Relaxed structures: AgH

In AgH, every Ag atom was replaced by Li, Na, Cu or Au. Each began in the structure of AgH, and the atoms and the lattice relaxed within its symmetry.

AgH (P63mc), relaxed in PBEsol (GPAW):
{"group": "P6_3mc", "cell": {"a": 3.151, "c": 5.063}, "sites": [["Ag", "2b", "1/3", "2/3", 0.9976], ["H", "2b", "1/3", "2/3", 0.3774]]}

AgH (P63mc), relaxed in PBEsol+D3(BJ) (Quantum ESPRESSO):
{"group": "P6_3mc", "cell": {"a": 3.098, "c": 4.971}, "sites": [["Ag", "2b", "1/3", "2/3", 0.9974], ["H", "2b", "1/3", "2/3", 0.3776]]}

AgH (P63mc), relaxed in r2SCAN (VASP):
{"group": "P6_3mc", "cell": {"a": 3.189, "c": 5.151}, "sites": [["Ag", "2b", "1/3", "2/3", 0.998], ["H", "2b", "1/3", "2/3", 0.377]]}

AgH (P63mc), relaxed in optB88-vdW (CP2K):
{"group": "P6_3mc", "cell": {"a": 3.226, "c": 5.225}, "sites": [["Ag", "2b", "1/3", "2/3", 0.9984], ["H", "2b", "1/3", "2/3", 0.3766]]}

LiH (P63/mmc), relaxed in PBEsol (GPAW) (doubtful):
{"group": "P6_3/mmc", "cell": {"a": 3.26, "c": 4.071}, "sites": [["H", "2c", "1/3", "2/3", 0.25], ["Li", "2d", "1/3", "2/3", 0.75]]}

LiH (P63/mmc), relaxed in PBEsol+D3(BJ) (Quantum ESPRESSO):
{"group": "P6_3/mmc", "cell": {"a": 3.158, "c": 3.951}, "sites": [["H", "2c", "1/3", "2/3", 0.25], ["Li", "2d", "1/3", "2/3", 0.75]]}

LiH (P63/mmc), relaxed in optB88-vdW (CP2K):
{"group": "P6_3/mmc", "cell": {"a": 3.284, "c": 4.129}, "sites": [["H", "2c", "1/3", "2/3", 0.25], ["Li", "2d", "1/3", "2/3", 0.75]]}

NaH (P63/mmc), relaxed in PBEsol (GPAW):
{"group": "P6_3/mmc", "cell": {"a": 3.939, "c": 4.828}, "sites": [["H", "2c", "1/3", "2/3", 0.25], ["Na", "2d", "1/3", "2/3", 0.75]]}

NaH (P63/mmc), relaxed in PBEsol+D3(BJ) (Quantum ESPRESSO):
{"group": "P6_3/mmc", "cell": {"a": 3.863, "c": 4.742}, "sites": [["H", "2c", "1/3", "2/3", 0.25], ["Na", "2d", "1/3", "2/3", 0.75]]}

NaH (P63/mmc), relaxed in optB88-vdW (CP2K):
{"group": "P6_3/mmc", "cell": {"a": 3.963, "c": 4.887}, "sites": [["H", "2c", "1/3", "2/3", 0.25], ["Na", "2d", "1/3", "2/3", 0.75]]}

CuH (P63mc), relaxed in PBEsol (GPAW):
{"group": "P6_3mc", "cell": {"a": 2.828, "c": 4.5}, "sites": [["Cu", "2b", "1/3", "2/3", 0.9964], ["H", "2b", "1/3", "2/3", 0.3786]]}

CuH (P63mc), relaxed in PBEsol+D3(BJ) (Quantum ESPRESSO):
{"group": "P6_3mc", "cell": {"a": 2.782, "c": 4.431}, "sites": [["Cu", "2b", "1/3", "2/3", 0.9964], ["H", "2b", "1/3", "2/3", 0.3786]]}

CuH (P63mc), relaxed in optB88-vdW (CP2K):
{"group": "P6_3mc", "cell": {"a": 2.869, "c": 4.644}, "sites": [["Cu", "2b", "1/3", "2/3", 0.9985], ["H", "2b", "1/3", "2/3", 0.3765]]}

AuH (P63mc), unstable to distortion according to a learned potential, relaxed in PBEsol (GPAW) (doubtful):
{"group": "P6_3mc", "cell": {"a": 3.015, "c": 5.845}, "sites": [["Au", "2b", "1/3", "2/3", 0.9986], ["H", "2b", "1/3", "2/3", 0.3764]]}

AuH (P63mc), unstable to distortion according to a learned potential, relaxed in PBEsol+D3(BJ) (Quantum ESPRESSO):
{"group": "P6_3mc", "cell": {"a": 2.948, "c": 5.71}, "sites": [["Au", "2b", "1/3", "2/3", 0.0113], ["H", "2b", "1/3", "2/3", 0.3637]]}

AuH (P63mc), unstable to distortion according to a learned potential, relaxed in optB88-vdW (CP2K):
{"group": "P6_3mc", "cell": {"a": 3.123, "c": 6.109}, "sites": [["Au", "2b", "1/3", "2/3", 0.9615], ["H", "2b", "1/3", "2/3", 0.4135]]}

NaH (P63mc), held on the lattice of AgH, relaxed in PBEsol (GPAW):
{"group": "P6_3mc", "cell": {"a": 3.152, "c": 5.061}, "sites": [["H", "2b", "1/3", "2/3", 0.3791], ["Na", "2b", "1/3", "2/3", 0.9959]]}

NaH (P63mc), held on the lattice of AgH, relaxed in PBEsol+D3(BJ) (Quantum ESPRESSO):
{"group": "P6_3mc", "cell": {"a": 3.098, "c": 4.971}, "sites": [["H", "2b", "1/3", "2/3", 0.3792], ["Na", "2b", "1/3", "2/3", 0.9958]]}
